Relaxed structures: Cd2SSe

Biaxial strain was applied to Cd2SSe in the (11-20) plane. Positive strain is tensile. The atoms and the rest of the lattice relaxed, so that the only stress is the imposed one.

Cd2SSe (P3m1), -1.5% biaxial strain in the (11-20) plane, relaxed in PBEsol (VASP):
{"group": "Cm", "cell": {"a": 7.192, "b": 4.29, "c": 6.78, "beta": 90.0}, "sites": [["Cd", "2a", 0.1678, 0.5, 0.0096], ["Cd", "2a", 0.4986, 0.5, 0.487], ["S", "2a", 0.1606, 0.5, 0.3805], ["Se", "2a", 0.0064, 0, 0.8746]]}

Cd2SSe (P3m1), +1.5% biaxial strain in the (11-20) plane, relaxed in PBEsol (VASP):
{"group": "Cm", "cell": {"a": 7.411, "b": 4.147, "c": 6.986, "beta": 90.0}, "sites": [["Cd", "2a", 0.3335, 0, 0.9875], ["Cd", "2a", 0.4996, 0.5, 0.5088], ["S", "2a", 0.3288, 0, 0.6236], ["Se", "2a", 0.0048, 0, 0.1283]]}

Cd2SSe (P3m1), +3% biaxial strain in the (11-20) plane, relaxed in PBEsol (VASP):
{"group": "Cm", "cell": {"a": 7.521, "b": 4.085, "c": 7.09, "beta": 90.0}, "sites": [["Cd", "2a", 0.3329, 0, 0.9863], ["Cd", "2a", 0.4998, 0.5, 0.5072], ["S", "2a", 0.3255, 0, 0.6253], ["Se", "2a", 0.0084, 0, 0.1295]]}

Cd2SSe (P3m1), +3% biaxial strain in the (11-20) plane, other dimensions held, relaxed in PBEsol (VASP):
{"group": "Cm", "cell": {"a": 7.521, "b": 4.216, "c": 7.09, "beta": 90.0}, "sites": [["Cd", "2a", 0.3333, 0, 0.9882], ["Cd", "2a", 0.4997, 0.5, 0.5088], ["S", "2a", 0.3296, 0, 0.6239], ["Se", "2a", 0.0041, 0, 0.1274]]}
